Relaxed structures from a DFT study of Rh on Al's site in Al2O3 (R-3c)

They can include metastable forms and reference structures, such as a clean host or a free molecule. Learned potentials proposed many of the starting structures, and made any amorphous part.

A periodic cell (Al31O48Rh, charge -2, net moment 2 μB), relaxed in DD-RSH-CAM:
80
Lattice="-4.7595 -8.2436 0 -9.5189 0 0 -4.7595 -2.7479 -8.6638" pbc="T T T"
Al -14.276 -8.245 -8.418
Al -9.516 -8.228 -8.429
Al -11.882 -4.132 -8.429
Al -7.151 -4.13 -8.429
O -8.421 -9.375 -7.671
O -13.423 -4.508 -7.67
O -6.705 -2.607 -7.671
O -13.426 -9.586 -7.579
O -11.165 -8.356 -7.579
O -15.862 -8.31 -7.58
O -13.54 -6.838 -7.58
O -8.777 -6.727 -7.588
O -10.953 -5.521 -7.588
O -6.215 -5.495 -7.579
O -8.819 -4.239 -7.588
O -11.17 -2.637 -7.58
Rh -4.757 -2.748 -6.828
Al -11.912 -6.882 -6.742
Al -7.118 -6.88 -6.742
Al -9.518 -2.729 -6.742
Al -16.701 -9.637 -6.27
Al -11.859 -9.648 -6.27
Al -14.269 -5.45 -6.271
Al -9.517 -5.497 -6.267
O -14.999 -9.733 -5.409
O -12.628 -8.13 -5.409
O -7.866 -8.121 -5.407
O -15.201 -6.876 -5.409
O -10.441 -6.86 -5.411
O -12.613 -5.617 -5.407
O -7.873 -5.618 -5.411
O -10.236 -4.016 -5.411
O -8.071 -2.756 -5.407
O -10.36 -9.631 -5.244
O -5.516 -4.162 -5.245
O -12.674 -2.702 -5.244
Al -14.277 -8.245 -4.585
Al -9.521 -8.226 -4.553
Al -11.877 -4.13 -4.553
Al -7.151 -4.137 -4.553
Al -4.757 -2.749 -4.194
Al -11.903 -6.873 -4.099
Al -7.131 -6.876 -4.099
Al -9.515 -2.742 -4.099
O -6.21 -8.249 -3.25
O -13.552 -6.984 -3.25
O -8.798 -6.972 -3.264
O -11.155 -5.38 -3.264
O -8.597 -4.137 -3.264
O -8.787 -1.256 -3.251
O -10.996 -8.207 -3.193
O -6.431 -5.422 -3.193
O -3.815 -4.113 -3.237
O -11.123 -2.86 -3.192
O -6.409 -2.882 -3.237
O -4.047 -1.25 -3.237
Al -9.517 -5.497 -2.406
Al -4.739 -5.487 -2.415
Al -7.137 -1.397 -2.415
Al -2.395 -1.365 -2.415
Al -9.539 -8.251 -1.941
Al -14.276 -8.245 -1.904
Al -11.891 -4.1 -1.941
Al -7.12 -4.139 -1.941
O -7.901 -8.355 -1.151
O -12.799 -5.468 -1.152
O -7.851 -2.67 -1.152
O -12.625 -8.365 -1.074
O -10.248 -6.751 -1.096
O -5.48 -6.758 -1.075
O -8.066 -5.504 -1.095
O -10.235 -4.239 -1.095
O -5.475 -4.239 -1.078
O -3.11 -2.628 -1.078
O -10.445 -1.371 -1.074
O -5.687 -1.383 -1.078
Al -7.176 -6.889 -0.251
Al -11.892 -6.829 -0.251
Al -9.482 -2.775 -0.25
Al -4.757 -2.749 -0.231

A periodic cell (Al31O48Rh, charge -3, net moment 1 μB), relaxed in DD-RSH-CAM:
80
Lattice="-4.7595 -8.2436 0 -9.5189 0 0 -4.7595 -2.7479 -8.6638" pbc="T T T"
Al -9.488 -8.251 -8.429
Al -14.246 -8.222 -8.42
Al -7.179 -4.183 -8.431
Al -11.879 -4.127 -8.411
O -13.446 -9.567 -7.575
O -8.284 -9.303 -7.609
O -11.165 -8.385 -7.573
O -15.798 -8.272 -7.59
O -13.515 -6.823 -7.59
O -8.778 -6.745 -7.58
O -10.966 -5.538 -7.581
O -6.211 -5.509 -7.575
O -13.419 -4.495 -7.634
O -8.85 -4.274 -7.585
O -6.89 -2.693 -7.577
O -11.14 -2.644 -7.569
Rh -4.865 -2.582 -7.618
Al -11.919 -6.895 -6.726
Al -7.096 -6.901 -6.732
Al -9.5 -2.731 -6.733
Al -9.518 -5.507 -6.266
Al -14.273 -5.384 -6.255
Al -16.706 -9.682 -6.218
Al -11.837 -9.675 -6.222
O -15.011 -9.736 -5.384
O -12.624 -8.143 -5.394
O -7.851 -8.122 -5.39
O -15.191 -6.862 -5.39
O -10.439 -6.87 -5.41
O -12.612 -5.624 -5.399
O -7.875 -5.618 -5.414
O -10.24 -4.028 -5.406
O -8.093 -2.758 -5.373
O -10.329 -9.647 -5.264
O -5.525 -4.115 -5.276
O -12.707 -2.738 -5.272
Al -9.519 -8.243 -4.555
Al -11.886 -4.128 -4.555
Al -7.139 -4.142 -4.55
Al -14.277 -8.244 -4.504
Al -4.759 -2.754 -4.308
Al -11.907 -6.878 -4.087
Al -7.128 -6.881 -4.096
Al -9.513 -2.741 -4.083
O -8.793 -6.973 -3.261
O -11.153 -5.392 -3.253
O -8.606 -4.14 -3.251
O -10.976 -8.214 -3.205
O -6.22 -8.247 -3.243
O -13.54 -6.979 -3.242
O -6.446 -5.396 -3.223
O -3.818 -4.129 -3.248
O -11.139 -2.883 -3.208
O -6.418 -2.877 -3.244
O -8.786 -1.267 -3.232
O -4.036 -1.254 -3.249
Al -9.512 -5.503 -2.4
Al -4.755 -5.488 -2.44
Al -7.136 -1.393 -2.423
Al -2.386 -1.373 -2.436
Al -9.527 -8.268 -1.949
Al -11.902 -4.116 -1.944
Al -7.121 -4.13 -1.942
Al -14.284 -8.235 -1.655
O -5.559 -6.662 -1.172
O -12.534 -8.359 -1.104
O -7.893 -8.37 -1.146
O -10.226 -6.759 -1.104
O -12.805 -5.485 -1.136
O -8.063 -5.502 -1.089
O -10.234 -4.243 -1.102
O -5.48 -4.225 -1.081
O -7.852 -2.662 -1.138
O -3.129 -2.654 -1.075
O -10.484 -1.466 -1.124
O -5.672 -1.395 -1.078
Al -7.197 -6.905 -0.213
Al -11.825 -6.815 -0.223
Al -9.477 -2.787 -0.225
Al -4.774 -2.767 -0.231

A periodic cell (Al31O48Rh, charge +4, net moment 4 μB), relaxed in DD-RSH-CAM:
80
Lattice="-4.7595 -8.2436 0 -9.5189 0 0 -4.7595 -2.7479 -8.6638" pbc="T T T"
Al -9.621 -8.169 -8.493
Al -7.17 -4.265 -8.49
Al -14.281 -8.237 -8.426
Al -11.874 -4.112 -8.442
O -13.323 -9.631 -7.606
O -8.715 -9.612 -7.589
O -15.939 -8.38 -7.603
O -11.203 -8.397 -7.574
O -13.558 -6.758 -7.611
O -8.811 -6.772 -7.609
O -10.971 -5.489 -7.595
O -6.202 -5.522 -7.59
O -8.769 -4.26 -7.609
O -11.181 -2.6 -7.567
O -13.509 -4.247 -7.51
O -6.338 -2.782 -7.514
Al -7.173 -6.893 -6.755
Al -9.484 -2.791 -6.8
Al -11.891 -6.842 -6.748
Rh -4.739 -2.796 -6.582
Al -14.294 -5.62 -6.265
Al -9.513 -5.516 -6.26
Al -16.484 -9.603 -6.215
Al -11.969 -9.504 -6.213
O -7.892 -8.204 -5.496
O -7.974 -2.766 -5.486
O -14.918 -9.739 -5.391
O -10.287 -9.741 -5.36
O -12.648 -8.091 -5.392
O -15.227 -6.92 -5.414
O -10.45 -6.874 -5.421
O -12.638 -5.632 -5.439
O -7.859 -5.642 -5.432
O -10.221 -3.997 -5.433
O -12.756 -2.721 -5.365
O -5.423 -4.104 -5.342
Al -9.5 -8.207 -4.568
Al -11.868 -4.235 -4.624
Al -7.138 -4.167 -4.568
Al -14.271 -8.218 -4.519
Al -9.365 -2.712 -4.176
Al -11.899 -6.888 -4.083
Al -7.13 -6.861 -4.097
Al -4.75 -2.741 -3.894
O -8.778 -6.979 -3.268
O -6.417 -5.376 -3.26
O -11.184 -5.338 -3.262
O -8.585 -4.094 -3.286
O -11.085 -2.694 -3.348
O -10.964 -8.233 -3.239
O -6.212 -8.227 -3.241
O -13.554 -6.972 -3.222
O -3.789 -4.12 -3.215
O -6.413 -2.861 -3.226
O -8.758 -1.238 -3.242
O -4.008 -1.242 -3.23
Al -9.515 -5.467 -2.457
Al -4.793 -5.511 -2.444
Al -7.134 -1.357 -2.405
Al -2.393 -1.259 -2.357
Al -14.269 -8.236 -1.897
Al -9.529 -8.228 -1.936
Al -7.157 -4.075 -1.937
Al -12.003 -4.233 -1.833
O -10.306 -4.202 -1.167
O -7.865 -8.348 -1.054
O -10.21 -6.727 -1.11
O -8.108 -5.428 -1.115
O -5.504 -4.234 -1.11
O -3.112 -2.654 -1.127
O -7.883 -2.602 -1.074
O -10.45 -1.378 -1.064
O -5.693 -1.352 -1.081
O -12.649 -8.319 -1.004
O -5.543 -6.787 -1.022
O -12.874 -5.563 -1.039
Al -11.795 -6.865 -0.303
Al -7.243 -6.776 -0.346
Al -9.534 -2.796 -0.298
Al -4.791 -2.739 -0.247

A periodic cell (Al31O48Rh, charge +4, net moment 4 μB), relaxed in HSE06:
80
Lattice="-4.7595 -8.2436 0 -9.5189 0 0 -4.7595 -2.7479 -8.6638" pbc="T T T"
Al -9.585 -8.197 -8.467
Al -7.152 -4.209 -8.462
Al -11.825 -4.118 -8.477
Al -14.275 -8.252 -8.423
O -13.345 -9.636 -7.578
O -15.944 -8.371 -7.595
O -11.191 -8.385 -7.574
O -8.802 -6.772 -7.603
O -13.559 -6.742 -7.609
O -10.972 -5.491 -7.598
O -6.187 -5.505 -7.582
O -8.769 -4.259 -7.606
O -6.358 -2.696 -7.564
O -11.183 -2.619 -7.572
O -8.667 -9.637 -7.543
O -13.521 -4.182 -7.549
Al -11.89 -6.85 -6.754
Al -9.503 -2.802 -6.778
Al -7.169 -6.879 -6.745
Rh -4.759 -2.762 -6.646
Al -14.302 -5.626 -6.252
Al -9.513 -5.512 -6.263
Al -16.561 -9.58 -6.243
Al -11.986 -9.536 -6.24
O -12.646 -5.598 -5.452
O -8.01 -2.762 -5.459
O -14.981 -9.745 -5.373
O -10.293 -9.745 -5.382
O -7.889 -8.165 -5.444
O -12.656 -8.096 -5.408
O -15.227 -6.916 -5.411
O -10.456 -6.866 -5.417
O -7.861 -5.625 -5.428
O -5.446 -4.065 -5.384
O -10.227 -4.007 -5.435
O -12.791 -2.713 -5.384
Al -11.868 -4.194 -4.605
Al -7.159 -4.156 -4.557
Al -14.276 -8.224 -4.52
Al -9.499 -8.189 -4.55
Al -11.899 -6.88 -4.089
Al -7.134 -6.868 -4.09
Al -9.391 -2.731 -4.145
Al -4.749 -2.745 -3.907
O -11.113 -2.716 -3.4
O -10.962 -8.238 -3.252
O -8.779 -6.975 -3.251
O -6.412 -5.377 -3.262
O -11.181 -5.335 -3.253
O -8.588 -4.107 -3.262
O -6.208 -8.23 -3.23
O -13.543 -6.974 -3.233
O -3.796 -4.127 -3.226
O -6.415 -2.863 -3.242
O -8.766 -1.248 -3.249
O -4.009 -1.244 -3.239
Al -9.512 -5.481 -2.436
Al -4.791 -5.522 -2.424
Al -7.134 -1.362 -2.419
Al -2.385 -1.293 -2.369
Al -14.262 -8.242 -1.907
Al -9.518 -8.226 -1.921
Al -7.146 -4.099 -1.92
Al -11.985 -4.233 -1.837
O -10.295 -4.221 -1.153
O -7.858 -8.36 -1.051
O -10.225 -6.739 -1.094
O -8.088 -5.457 -1.091
O -5.488 -4.236 -1.103
O -3.087 -2.657 -1.127
O -7.875 -2.613 -1.07
O -10.429 -1.381 -1.067
O -5.669 -1.368 -1.097
O -12.624 -8.344 -1.044
O -5.518 -6.777 -1.05
O -12.865 -5.563 -1.037
Al -11.829 -6.881 -0.286
Al -7.192 -6.817 -0.305
Al -9.539 -2.809 -0.316
Al -4.763 -2.752 -0.252

A periodic cell (Al31O48Rh, charge -4), relaxed in HSE06:
80
Lattice="-4.7595 -8.2436 0 -9.5189 0 0 -4.7595 -2.7479 -8.6638" pbc="T T T"
Al -14.325 -8.291 -8.42
Al -9.573 -8.15 -8.404
Al -11.879 -4.101 -8.423
Al -7.144 -4.141 -8.389
O -10.936 -2.691 -7.692
O -13.397 -9.581 -7.59
O -15.935 -8.381 -7.573
O -11.234 -8.32 -7.605
O -13.581 -6.876 -7.592
O -8.778 -6.621 -7.614
O -10.979 -5.508 -7.591
O -6.243 -5.535 -7.565
O -13.477 -4.572 -7.627
O -8.792 -4.221 -7.581
O -6.629 -2.616 -7.637
Rh -13.687 -2.584 -7.488
O -8.738 -8.936 -7.142
Al -11.951 -6.881 -6.738
Al -7.158 -6.902 -6.708
Al -9.46 -2.713 -6.731
Al -11.785 -9.665 -6.264
Al -9.52 -5.479 -6.283
Al -16.737 -9.601 -6.203
Al -14.309 -5.452 -6.231
O -15.016 -9.74 -5.42
O -12.611 -8.142 -5.417
O -15.182 -6.872 -5.403
O -10.422 -6.857 -5.432
O -12.603 -5.606 -5.431
O -7.88 -5.6 -5.411
O -10.241 -4.029 -5.4
O -8.053 -2.784 -5.445
O -7.8 -8.063 -5.286
O -5.505 -4.109 -5.305
O -10.335 -9.686 -5.246
O -12.705 -2.719 -5.235
Al -9.505 -8.249 -4.588
Al -7.13 -4.138 -4.574
Al -11.886 -4.132 -4.542
Al -14.263 -8.261 -4.419
Al -4.756 -2.757 -4.254
Al -11.896 -6.887 -4.117
Al -7.111 -6.885 -4.057
Al -9.517 -2.761 -4.116
O -8.731 -1.352 -3.369
O -6.235 -8.257 -3.27
O -10.94 -8.218 -3.265
O -13.511 -6.92 -3.323
O -11.162 -5.393 -3.253
O -8.606 -4.151 -3.265
O -6.403 -2.904 -3.255
O -8.791 -6.963 -3.241
O -6.429 -5.403 -3.218
O -3.827 -4.14 -3.22
O -11.12 -2.884 -3.189
O -4.017 -1.267 -3.24
Al -7.156 -1.403 -2.513
Al -4.747 -5.554 -2.436
Al -9.522 -5.511 -2.404
Al -2.338 -1.344 -2.425
Al -9.531 -8.275 -1.96
Al -11.93 -4.13 -1.923
Al -7.122 -4.135 -1.947
O -12.456 -8.405 -1.308
O -7.891 -8.361 -1.122
O -10.251 -6.764 -1.103
O -5.607 -6.666 -1.127
O -12.836 -5.528 -1.067
O -8.089 -5.494 -1.103
O -10.28 -4.272 -1.081
O -5.483 -4.212 -1.078
O -7.876 -2.686 -1.136
O -3.098 -2.637 -1.081
O -5.655 -1.425 -1.129
Al -14.203 -8.184 -1.016
O -10.449 -1.433 -1.039
Al -11.902 -6.959 -0.185
Al -7.225 -6.873 -0.21
Al -9.492 -2.856 -0.224
Al -4.749 -2.717 -0.249

A periodic cell (Al31O48Rh, charge -4), relaxed in DD-RSH-CAM:
80
Lattice="-4.7595 -8.2436 0 -9.5189 0 0 -4.7595 -2.7479 -8.6638" pbc="T T T"
Al -14.329 -8.286 -8.418
Al -9.574 -8.145 -8.394
Al -11.866 -4.116 -8.43
Al -7.145 -4.135 -8.389
O -10.946 -2.693 -7.691
O -13.409 -9.577 -7.603
O -15.934 -8.377 -7.571
O -11.236 -8.322 -7.598
O -13.582 -6.875 -7.596
O -8.779 -6.619 -7.611
O -10.974 -5.511 -7.59
O -6.236 -5.526 -7.562
O -13.466 -4.575 -7.64
O -8.794 -4.223 -7.585
O -6.652 -2.606 -7.645
Rh -13.673 -2.596 -7.442
O -8.722 -8.949 -7.163
Al -11.954 -6.883 -6.736
Al -7.154 -6.892 -6.707
Al -9.462 -2.707 -6.743
Al -11.777 -9.669 -6.263
Al -9.522 -5.478 -6.284
Al -16.74 -9.583 -6.192
Al -14.308 -5.444 -6.234
O -8.054 -2.784 -5.453
O -15.015 -9.743 -5.425
O -12.607 -8.135 -5.42
O -15.191 -6.866 -5.409
O -10.426 -6.853 -5.429
O -12.605 -5.602 -5.434
O -7.88 -5.596 -5.411
O -10.24 -4.028 -5.4
O -7.814 -8.05 -5.295
O -5.504 -4.108 -5.295
O -10.332 -9.679 -5.241
O -12.702 -2.71 -5.222
Al -9.514 -8.24 -4.578
Al -7.13 -4.138 -4.573
Al -11.883 -4.128 -4.539
Al -14.266 -8.261 -4.422
Al -4.757 -2.754 -4.258
Al -11.9 -6.883 -4.119
Al -7.116 -6.886 -4.063
Al -9.515 -2.764 -4.127
O -8.732 -1.357 -3.389
O -6.247 -8.262 -3.298
O -10.945 -8.217 -3.26
O -13.511 -6.921 -3.332
O -11.161 -5.39 -3.253
O -8.603 -4.154 -3.269
O -6.409 -2.906 -3.258
O -8.796 -6.964 -3.24
O -6.426 -5.405 -3.212
O -3.82 -4.142 -3.218
O -11.119 -2.884 -3.187
O -4.022 -1.259 -3.237
Al -7.169 -1.408 -2.522
Al -4.739 -5.56 -2.434
Al -9.521 -5.512 -2.404
Al -2.338 -1.337 -2.43
Al -9.531 -8.281 -1.959
Al -11.927 -4.131 -1.925
Al -7.12 -4.141 -1.949
O -12.468 -8.439 -1.294
O -7.89 -8.363 -1.131
O -10.26 -6.764 -1.104
O -5.596 -6.673 -1.112
O -12.832 -5.533 -1.074
O -8.09 -5.499 -1.108
O -10.276 -4.271 -1.08
O -5.477 -4.22 -1.073
O -7.873 -2.7 -1.145
O -3.092 -2.636 -1.08
O -5.65 -1.429 -1.123
Al -14.201 -8.186 -0.961
O -10.448 -1.423 -1.03
Al -4.74 -2.719 -0.251
Al -11.894 -6.962 -0.185
Al -7.232 -6.873 -0.211
Al -9.483 -2.856 -0.226

A periodic cell (Al31O48Rh, charge -3, atomic moments summing to 1 μB), relaxed in r2SCAN:
80
Lattice="-4.7595 -8.2436 0 -9.5189 0 0 -4.7595 -2.7479 -8.6638" pbc="T T T"
Al -9.505 -8.267 -8.428
Al -14.247 -8.224 -8.423
Al -7.169 -4.192 -8.433
Al -11.879 -4.116 -8.41
O -13.443 -9.571 -7.574
O -8.289 -9.309 -7.594
O -11.178 -8.37 -7.572
O -15.804 -8.276 -7.587
O -13.518 -6.819 -7.589
O -8.781 -6.756 -7.583
O -10.972 -5.535 -7.583
O -6.214 -5.519 -7.575
O -13.421 -4.478 -7.619
O -8.843 -4.271 -7.587
O -6.885 -2.704 -7.558
O -11.133 -2.642 -7.571
Rh -4.871 -2.573 -7.608
Al -11.922 -6.889 -6.723
Al -7.103 -6.904 -6.73
Al -9.496 -2.735 -6.731
Al -9.519 -5.508 -6.269
Al -14.277 -5.386 -6.252
Al -16.697 -9.685 -6.214
Al -11.836 -9.668 -6.222
O -15.005 -9.73 -5.385
O -12.629 -8.147 -5.394
O -7.847 -8.128 -5.388
O -15.183 -6.861 -5.394
O -10.436 -6.87 -5.409
O -12.618 -5.623 -5.397
O -7.878 -5.615 -5.414
O -10.238 -4.032 -5.405
O -8.09 -2.749 -5.37
O -10.322 -9.648 -5.276
O -5.528 -4.107 -5.289
O -12.71 -2.741 -5.283
Al -9.512 -8.241 -4.557
Al -11.887 -4.132 -4.557
Al -7.144 -4.134 -4.556
Al -14.277 -8.24 -4.501
Al -4.758 -2.755 -4.305
Al -11.908 -6.88 -4.087
Al -7.124 -6.88 -4.095
Al -9.515 -2.741 -4.079
O -8.787 -6.971 -3.259
O -11.152 -5.398 -3.254
O -8.607 -4.139 -3.251
O -4.037 -1.266 -3.252
O -10.974 -8.214 -3.21
O -6.221 -8.247 -3.236
O -13.538 -6.979 -3.234
O -6.447 -5.393 -3.23
O -3.825 -4.12 -3.25
O -11.139 -2.886 -3.212
O -6.408 -2.873 -3.247
O -8.788 -1.266 -3.226
Al -9.512 -5.503 -2.401
Al -4.757 -5.483 -2.448
Al -7.133 -1.391 -2.425
Al -2.388 -1.379 -2.439
Al -9.524 -8.271 -1.948
Al -11.901 -4.119 -1.943
Al -7.12 -4.128 -1.941
Al -14.284 -8.232 -1.639
O -5.581 -6.646 -1.194
O -12.516 -8.351 -1.114
O -7.888 -8.371 -1.142
O -10.221 -6.763 -1.103
O -12.807 -5.49 -1.135
O -8.059 -5.502 -1.088
O -10.235 -4.24 -1.1
O -5.482 -4.224 -1.08
O -7.854 -2.66 -1.133
O -3.132 -2.661 -1.077
O -10.486 -1.484 -1.138
O -5.667 -1.395 -1.077
Al -7.186 -6.907 -0.212
Al -11.826 -6.817 -0.226
Al -9.48 -2.781 -0.225
Al -4.774 -2.768 -0.23
